Cubic PbGeSi4N8 from first principles

PbGeSi4N8 was derived from GeSi2N4 (Fd-3m; itself made from Si3N4 by substitution) by replacing 50% of the Ge by Zr in an ordered pattern, then replacing Zr by Pb.

How was it computed?
VASP relaxed the cell in PBEsol, with PBE PAW potentials (N, Si, Ge_d, Pb_d), a 520 eV cutoff, Gaussian smearing of 0.02 eV. That geometry also served for the hybrid B3LYP (VASP). A copy was also relaxed with the machine-learned potential PET-MAD-S 1.6+D3(BJ).

Computing times, on virtual CPUs of a shared server
Method | k-points | One run
PBEsol (VASP) | 5×5×5 | not given
GLLB-SC (GPAW) | 5×5×5 | 1.7 min on 2 CPUs
B3LYP (VASP) | 3×3×3 | not given
PET-MAD-S 1.6+D3(BJ) | n/a | under 1 s on 1 CPU
One run is the wall time to compute the 14-atom cell from scratch, at fixed geometry with those k-points, plus any analysis of its bands, orbitals and charges, which differs between methods.

The B3LYP k-mesh misses a band edge, which was reached by a step of 0.19 eV along the PBEsol bands. Spin-orbit coupling is left out of the properties listed below, though the crystal holds Pb.

What does the calculation predict?
Property | PBEsol | B3LYP | PET-MAD-S 1.6+D3(BJ)
Band gap (eV) | 1.89 | 3.68 | n/a
Formation energy (eV/atom) | −0.614 | n/a | −0.604
Volume per atom (Å³) | 9.58 | n/a | 9.43
Mean static permittivity | 14.5 | n/a | n/a
Bulk modulus (GPa) | 247 | n/a | 252

In PBEsol the gap is indirect; the valence edge is mainly N p; the conduction edge is mainly Pb s, N p and N s. PBE in the program GPAW disagrees on the formation energy, giving −0.339 eV/atom.

What is known of its stability?
At 0 K, PBEsol finds no imaginary vibration at the zone centre.

Where are the atoms?
Cubic, F-43m (No. 216), with a = 8.126 Å
N 16e (0.137, 0.137, 0.637), 16e (0.105, 0.105, 0.105)
Si 16e (0.124, 0.124, 0.876)
Pb 4c (1/4, 1/4, 1/4)
Ge 4b (0, 0, 1/2)